Relaxed structures: CoCu3Al6

In CoCu3Al6, every Co atom was replaced by Mo, Ru, Ag or Pt. Each began in the structure of CoCu3Al6, and the atoms and the lattice relaxed within its symmetry.

MoCu3Al6 (P3m1), unstable to distortion according to a learned potential, relaxed in PBEsol (VASP):
{"group": "P3m1", "cell": {"a": 4.096, "c": 10.407}, "sites": [["Al", "1a", 0, 0, 0.2517], ["Al", "1a", 0, 0, 0.7408], ["Al", "1b", "1/3", "2/3", 0.3934], ["Al", "1b", "1/3", "2/3", 0.8804], ["Al", "1c", "2/3", "1/3", 0.088], ["Al", "1c", "2/3", "1/3", 0.5689], ["Cu", "1a", 0, 0, 0.4912], ["Cu", "1b", "1/3", "2/3", 0.1551], ["Cu", "1b", "1/3", "2/3", 0.633], ["Mo", "1a", 0, 0, 0.9952]]}

AgCu3Al6 (P3m1), held on the lattice of CoCu3Al6, relaxed in r2SCAN (VASP):
{"group": "P3m1", "cell": {"a": 4.079, "c": 9.826}, "sites": [["Ag", "1a", 0, 0, 0.9867], ["Al", "1a", 0, 0, 0.2509], ["Al", "1a", 0, 0, 0.7353], ["Al", "1b", "1/3", "2/3", 0.3938], ["Al", "1b", "1/3", "2/3", 0.885], ["Al", "1c", "2/3", "1/3", 0.0935], ["Al", "1c", "2/3", "1/3", 0.5671], ["Cu", "1a", 0, 0, 0.4894], ["Cu", "1b", "1/3", "2/3", 0.152], ["Cu", "1b", "1/3", "2/3", 0.6437]]}

AgCu3Al6 (P3m1), held on the lattice of CoCu3Al6, relaxed in PBEsol (VASP):
{"group": "P3m1", "cell": {"a": 4.079, "c": 9.822}, "sites": [["Ag", "1a", 0, 0, 0.9878], ["Al", "1a", 0, 0, 0.2515], ["Al", "1a", 0, 0, 0.7361], ["Al", "1b", "1/3", "2/3", 0.393], ["Al", "1b", "1/3", "2/3", 0.8848], ["Al", "1c", "2/3", "1/3", 0.0941], ["Al", "1c", "2/3", "1/3", 0.5665], ["Cu", "1a", 0, 0, 0.4904], ["Cu", "1b", "1/3", "2/3", 0.1507], ["Cu", "1b", "1/3", "2/3", 0.6427]]}
